Relaxed structures: ScAlN2

Films of ScAlN2 with (11-20) faces were cut to different thicknesses. Each has the bulk's composition, and bare surfaces. Indices refer to the conventional cell of the ordered crystal (R-3m). On the cubic axes of the simpler crystal in which Al and Sc aren't told apart, (11-20) is of the type {110}. The in-plane lattice was held at the bulk's, and all atoms relaxed.

The (11-20) surface of ScAlN2 (R-3m), 4.5 Å film, relaxed in PBEsol (Quantum ESPRESSO):
24
Lattice="9.9995 -0.0009 0 -0.9135 5.1559 0 0 0 16.0244" pbc="T T F"
N 5 0 6.467
N 2.095 1.098 6.524
Sc 6.008 1.989 6.473
Sc 3.078 3.166 6.473
N 6.991 4.057 6.524
Al 8.721 0.698 6.697
N -0.457 2.578 6.656
Al 0.365 4.457 6.697
N 0 0 8.012
Sc 3.607 0.594 8.012
N 7.352 1.426 8.012
Al 0.895 1.858 8.012
N 4.543 2.577 8.012
Al 8.191 3.297 8.012
N 1.734 3.729 8.012
Sc 5.479 4.561 8.012
Al 8.721 0.698 9.328
Al 0.365 4.457 9.328
N -0.457 2.578 9.368
N 2.095 1.098 9.5
N 6.991 4.057 9.5
N 5 0 9.557
Sc 6.008 1.989 9.551
Sc 3.078 3.166 9.551

The (11-20) surface of ScAlN2 (R-3m), 6.0 Å film, relaxed in PBEsol (Quantum ESPRESSO):
32
Lattice="9.9995 -0.0009 0 -0.9135 5.1559 0 0 0 17.5365" pbc="T T F"
N 5 0 6.472
Sc 6.01 1.965 6.465
Sc 3.076 3.19 6.465
N 2.092 1.105 6.563
N 6.994 4.05 6.563
N -0.457 2.578 6.673
Al 8.714 0.681 6.841
Al 0.372 4.474 6.841
Al 0.888 1.892 7.848
N 4.543 2.577 7.8
Al 8.198 3.263 7.848
Sc 3.6 0.61 7.873
N 7.331 1.414 7.941
N 1.755 3.741 7.941
Sc 5.486 4.545 7.873
N 0 0 8.065
N -0.457 2.578 9.471
N 2.212 1.164 9.596
N 6.874 3.991 9.596
N 5 0 9.737
Al 8.654 0.685 9.689
Sc 5.943 1.967 9.664
Sc 3.143 3.188 9.664
Al 0.432 4.47 9.689
Al 0.829 1.896 10.695
Al 8.257 3.259 10.695
N 0 0 10.863
N 7.45 1.472 10.973
N 1.636 3.683 10.973
Sc 3.533 0.612 11.072
N 4.543 2.577 11.065
Sc 5.553 4.543 11.072

The (11-20) surface of ScAlN2 (R-3m), 7.6 Å film, relaxed in PBEsol (Quantum ESPRESSO):
40
Lattice="9.9995 -0.0009 0 -0.9135 5.1559 0 0 0 19.0487" pbc="T T F"
N 5 0 6.415
Sc 6.059 1.995 6.439
Sc 3.027 3.16 6.439
N 2.05 1.127 6.551
N 7.036 4.028 6.551
N -0.457 2.578 6.739
Al 8.747 0.682 6.807
Al 0.339 4.473 6.807
N 4.543 2.577 7.824
Sc 3.607 0.61 7.872
Sc 5.479 4.545 7.872
N 7.361 1.379 7.982
Al 0.888 1.895 8.004
Al 8.198 3.26 8.004
N 1.724 3.776 7.982
N 0 0 8.112
N 5 0 9.524
Al 8.683 0.66 9.524
N 2.141 1.233 9.524
Sc 5.959 1.962 9.524
N -0.457 2.578 9.524
Sc 3.127 3.193 9.524
N 6.944 3.922 9.524
Al 0.403 4.495 9.524
N 0 0 10.937
Al 0.888 1.895 11.045
Al 8.198 3.26 11.045
N 7.361 1.379 11.066
N 1.724 3.776 11.066
Sc 3.607 0.61 11.177
N 4.543 2.577 11.225
Sc 5.479 4.545 11.177
Al 8.747 0.682 12.242
Al 0.339 4.473 12.242
N -0.457 2.578 12.31
N 2.05 1.127 12.498
N 7.036 4.028 12.498
N 5 0 12.633
Sc 6.059 1.995 12.609
Sc 3.027 3.16 12.609
